Relaxed structures: NbCo2

A uniaxial stress strained NbCo2 along [0001]. Positive strain is tensile. The atoms and the rest of the lattice relaxed, so that the only stress is the imposed one.

NbCo2 (P63/mmc), spin-polarized, relaxed in PBEsol:
{"group": "P6_3/mmc", "cell": {"a": 4.712, "c": 7.651}, "sites": [["Co", "2a", 0, 0, 0], ["Co", "6h", 0.1683, 0.3366, 0.75], ["Nb", "4f", "1/3", "2/3", 0.0649]]}

NbCo2 (P63/mmc), spin-polarized, relaxed in HSE06 (doubtful):
{"group": "P6_3/mmc", "cell": {"a": 4.784, "c": 8.202}, "sites": [["Co", "2a", 0, 0, 0], ["Co", "6h", 0.1679, 0.3359, 0.75], ["Nb", "4f", "1/3", "2/3", 0.0604]]}

NbCo2 (P63/mmc), -0.5% uniaxial strain along [0001], spin-polarized, relaxed in PBEsol:
{"group": "P6_3/mmc", "cell": {"a": 4.719, "c": 7.613}, "sites": [["Co", "2a", 0, 0, 0], ["Co", "6h", 0.1685, 0.337, 0.75], ["Nb", "4f", "1/3", "2/3", 0.0647]]}

NbCo2 (P63/mmc), -0.5% uniaxial strain along [0001], spin-polarized, relaxed in HSE06 (doubtful):
{"group": "P6_3/mmc", "cell": {"a": 4.791, "c": 8.161}, "sites": [["Co", "2a", 0, 0, 0], ["Co", "6h", 0.168, 0.3361, 0.75], ["Nb", "4f", "1/3", "2/3", 0.0602]]}

NbCo2 (P63/mmc), -1% uniaxial strain along [0001], spin-polarized, relaxed in PBEsol:
{"group": "P6_3/mmc", "cell": {"a": 4.726, "c": 7.574}, "sites": [["Co", "2a", 0, 0, 0], ["Co", "6h", 0.1687, 0.3374, 0.75], ["Nb", "4f", "1/3", "2/3", 0.0644]]}

NbCo2 (P63/mmc), -1% uniaxial strain along [0001], spin-polarized, relaxed in HSE06 (doubtful):
{"group": "P6_3/mmc", "cell": {"a": 4.797, "c": 8.12}, "sites": [["Co", "2a", 0, 0, 0], ["Co", "6h", 0.1682, 0.3364, 0.75], ["Nb", "4f", "1/3", "2/3", 0.0601]]}

NbCo2 (P63/mmc), -1.5% uniaxial strain along [0001], spin-polarized, relaxed in PBEsol:
{"group": "P6_3/mmc", "cell": {"a": 4.733, "c": 7.536}, "sites": [["Co", "2a", 0, 0, 0], ["Co", "6h", 0.1689, 0.3378, 0.75], ["Nb", "4f", "1/3", "2/3", 0.0642]]}

NbCo2 (P63/mmc), -1.5% uniaxial strain along [0001], spin-polarized, relaxed in HSE06 (doubtful):
{"group": "P6_3/mmc", "cell": {"a": 4.804, "c": 8.079}, "sites": [["Co", "2a", 0, 0, 0], ["Co", "6h", 0.1683, 0.3366, 0.75], ["Nb", "4f", "1/3", "2/3", 0.06]]}

NbCo2 (P63/mmc), -1.5% uniaxial strain along [0001], other dimensions held, spin-polarized, relaxed in PBEsol:
{"group": "P6_3/mmc", "cell": {"a": 4.712, "c": 7.536}, "sites": [["Co", "2a", 0, 0, 0], ["Co", "6h", 0.1687, 0.3375, 0.75], ["Nb", "4f", "1/3", "2/3", 0.0645]]}

NbCo2 (P63/mmc), -1.5% uniaxial strain along [0001], other dimensions held, spin-polarized, relaxed in HSE06 (doubtful):
{"group": "P6_3/mmc", "cell": {"a": 4.784, "c": 8.079}, "sites": [["Co", "2a", 0, 0, 0], ["Co", "6h", 0.1682, 0.3364, 0.75], ["Nb", "4f", "1/3", "2/3", 0.06]]}
